Relaxed structures: WMoS2Se2

Sheets with different numbers of (001) layers were taken from layered WMoS2Se2, stacked as in the bulk. Indices refer to the conventional cell of the ordered crystal (P2/m). On the hexagonal axes of the simpler crystal in which Mo and W aren't told apart, (001) is of the type {0001}. Each sheet stands free in vacuum, and its atoms and in-plane lattice relaxed.

WMoS2Se2 (P2/m), relaxed in HSE06+D3 (VASP):
{"group": "P2/m", "cell": {"a": 5.547, "b": 3.201, "c": 12.838, "beta": 90.01}, "sites": [["Mo", "2n", 0.1679, 0.5, 0.2585], ["S", "2m", 0.3338, 0, 0.3771], ["S", "2n", 0.1666, 0.5, 0.6228], ["Se", "2m", 0.3332, 0, 0.1271], ["Se", "2n", 0.1661, 0.5, 0.8727], ["W", "2m", 0.3343, 0, 0.741]]}

WMoS2Se2 (P2/m), relaxed in rVV10 (our DFT code):
{"group": "P2/m", "cell": {"a": 5.689, "b": 3.284, "c": 12.813, "beta": 90.0}, "sites": [["Mo", "2n", 0.168, 0.5, 0.2603], ["S", "2m", 0.334, 0, 0.3812], ["S", "2n", 0.1672, 0.5, 0.6189], ["Se", "2m", 0.3335, 0, 0.1256], ["Se", "2n", 0.1666, 0.5, 0.8739], ["W", "2m", 0.3346, 0, 0.739]]}

WMoS2Se2 (P2/m), relaxed in r2SCAN+D3(BJ) (our DFT code):
{"group": "P2/m", "cell": {"a": 5.601, "b": 3.233, "c": 12.72, "beta": 90.0}, "sites": [["Mo", "2n", 0.1679, 0.5, 0.2597], ["S", "2m", 0.3341, 0, 0.3798], ["S", "2n", 0.1672, 0.5, 0.6203], ["Se", "2m", 0.3336, 0, 0.1267], ["Se", "2n", 0.1666, 0.5, 0.8728], ["W", "2m", 0.3345, 0, 0.7396]]}

A sheet of WMoS2Se2 (P2/m), 1 layer, relaxed in HSE06+D3 (VASP):
6
Lattice="5.5528 0 0 0 3.2044 0 0 0 16.2745" pbc="T T F"
Se 3.703 0 6.534
Se 0.923 1.602 6.536
W 1.857 0 8.229
Mo 4.621 1.602 8.222
S 3.7 0 9.746
S 0.926 1.602 9.748

A sheet of WMoS2Se2 (P2/m), 1 layer, relaxed in rVV10 (our DFT code):
6
Lattice="5.6849 0 0 0 3.2812 0 0 0 16.2745" pbc="T T F"
Se 3.789 0 6.5
Se 0.947 1.641 6.506
W 1.902 0 8.235
Mo 4.73 1.641 8.225
S 3.786 0 9.775
S 0.95 1.641 9.774

A sheet of WMoS2Se2 (P2/m), 1 layer, relaxed in r2SCAN+D3(BJ) (our DFT code):
6
Lattice="5.6074 0 0 0 3.2365 0 0 0 16.2745" pbc="T T F"
Se 3.737 0 6.53
Se 0.935 1.618 6.535
W 1.876 0 8.23
Mo 4.666 1.618 8.221
S 0.938 1.618 9.749
S 3.734 0 9.75

A sheet of WMoS2Se2 (P2/m), 2 layers, relaxed in HSE06+D3 (VASP):
12
Lattice="5.5502 0 0 0 3.2031 0 0 0 22.5941" pbc="T T F"
Se 3.701 0 6.49
Se 0.921 1.602 6.492
W 1.855 0 8.185
Mo 4.618 1.602 8.178
S 3.697 0 9.701
S 0.925 1.602 9.703
S 1.853 0 12.893
S 4.626 1.602 12.891
W 3.696 0 14.409
Mo 0.933 1.602 14.416
Se 1.85 0 16.104
Se 4.629 1.602 16.102

A sheet of WMoS2Se2 (P2/m), 2 layers, relaxed in rVV10 (our DFT code):
12
Lattice="5.6866 0 0 0 3.2821 0 0 0 22.5941" pbc="T T F"
Se 3.79 0 6.494
Se 0.947 1.641 6.5
W 1.903 0 8.229
Mo 4.732 1.641 8.219
S 3.787 0 9.769
S 0.951 1.641 9.768
S 1.9 0 12.825
S 4.736 1.641 12.826
W 3.784 0 14.365
Mo 0.956 1.641 14.375
Se 1.897 0 16.1
Se 4.74 1.641 16.094

A sheet of WMoS2Se2 (P2/m), 2 layers, relaxed in r2SCAN+D3(BJ) (our DFT code):
12
Lattice="5.6047 0 0 0 3.235 0 0 0 22.5941" pbc="T T F"
Se 3.735 0 6.542
Se 0.934 1.617 6.548
W 1.875 0 8.242
Mo 4.664 1.617 8.234
S 3.732 0 9.762
S 0.938 1.617 9.761
S 1.873 0 12.832
S 4.668 1.617 12.833
W 3.73 0 14.352
Mo 0.942 1.617 14.36
Se 4.671 1.617 16.046
Se 1.87 0 16.052

A sheet of WMoS2Se2 (P2/m), 3 layers, relaxed in HSE06+D3 (VASP):
18
Lattice="5.5492 0 0 0 3.2024 0 0 0 29.0883" pbc="T T F"
Se 3.7 0 6.487
Se 0.921 1.601 6.489
W 1.855 0 8.183
Mo 4.618 1.601 8.176
S 3.697 0 9.699
S 0.925 1.601 9.701
S 1.853 0 12.875
S 4.625 1.601 12.873
W 3.695 0 14.391
Mo 0.933 1.601 14.398
Se 1.85 0 16.085
Se 4.629 1.601 16.083
Se 3.701 0 19.369
Se 0.922 1.601 19.371
W 1.856 0 21.064
Mo 4.618 1.601 21.057
S 3.698 0 22.581
S 0.926 1.601 22.583

A sheet of WMoS2Se2 (P2/m), 3 layers, relaxed in rVV10 (our DFT code):
18
Lattice="5.6876 0 0 0 3.2827 0 0 0 29.0883" pbc="T T F"
Se 3.791 0 6.493
Se 0.947 1.641 6.499
W 1.903 0 8.227
Mo 4.732 1.641 8.218
S 3.788 0 9.767
S 0.951 1.641 9.767
S 1.9 0 12.819
S 4.737 1.641 12.82
W 3.785 0 14.359
Mo 0.956 1.641 14.368
Se 1.897 0 16.094
Se 4.741 1.641 16.088
Se 3.792 0 19.321
Se 0.948 1.641 19.327
Mo 4.733 1.641 21.047
W 1.904 0 21.056
S 3.789 0 22.596
S 0.952 1.641 22.595

A sheet of WMoS2Se2 (P2/m), 3 layers, relaxed in r2SCAN+D3(BJ) (our DFT code):
18
Lattice="5.6034 0 0 0 3.2341 0 0 0 29.0883" pbc="T T F"
Se 3.734 0 6.564
Se 0.934 1.617 6.57
W 1.874 0 8.264
Mo 4.663 1.617 8.256
S 3.731 0 9.784
S 0.937 1.617 9.783
S 1.872 0 12.851
S 4.667 1.617 12.852
W 3.729 0 14.37
Mo 0.941 1.617 14.378
Se 1.869 0 16.07
Se 4.67 1.617 16.064
Se 3.735 0 19.302
Se 0.935 1.617 19.308
W 1.875 0 21.003
Mo 4.663 1.617 20.995
S 3.732 0 22.524
S 0.938 1.617 22.523
